Relaxed structures: Fe3Ge

In Fe3Ge, every Fe atom was replaced by Cr or Co. Each began in the structure of Fe3Ge, and the atoms and the lattice relaxed within its symmetry.

Fe3Ge (Pm-3m), spin-polarized, relaxed in TPSS (VASP):
{"group": "Pm-3m", "cell": {"a": 3.608}, "sites": [["Fe", "3c", 0, 0.5, 0.5], ["Ge", "1a", 0, 0, 0]]}

Cr3Ge (Pm-3m), unstable to distortion according to a learned potential, relaxed in r2SCAN (our DFT code):
{"group": "Pm-3m", "cell": {"a": 3.638}, "sites": [["Cr", "3c", 0, 0.5, 0.5], ["Ge", "1a", 0, 0, 0]]}

Cr3Ge (Pm-3m), unstable to distortion according to a learned potential, relaxed in HSE06 (our DFT code):
{"group": "Pm-3m", "cell": {"a": 3.627}, "sites": [["Cr", "3c", 0, 0.5, 0.5], ["Ge", "1a", 0, 0, 0]]}

Cr3Ge (Pm-3m), unstable to distortion according to a learned potential, relaxed in LDA (CP2K):
{"group": "Pm-3m", "cell": {"a": 3.572}, "sites": [["Cr", "3c", 0, 0.5, 0.5], ["Ge", "1a", 0, 0, 0]]}

Co3Ge (Pm-3m), spin-polarized, relaxed in r2SCAN (our DFT code):
{"group": "Pm-3m", "cell": {"a": 3.592}, "sites": [["Co", "3c", 0, 0.5, 0.5], ["Ge", "1a", 0, 0, 0]]}

Co3Ge (Pm-3m), spin-polarized, relaxed in TPSS (VASP):
{"group": "Pm-3m", "cell": {"a": 3.537}, "sites": [["Co", "3c", 0, 0.5, 0.5], ["Ge", "1a", 0, 0, 0]]}

Co3Ge (Pm-3m), spin-polarized, relaxed in mBEEF (VASP):
{"group": "Pm-3m", "cell": {"a": 3.61}, "sites": [["Co", "3c", 0, 0.5, 0.5], ["Ge", "1a", 0, 0, 0]]}

Co3Ge (Pm-3m), spin-polarized, relaxed in HSE06 (our DFT code):
{"group": "Pm-3m", "cell": {"a": 3.66}, "sites": [["Co", "3c", 0, 0.5, 0.5], ["Ge", "1a", 0, 0, 0]]}
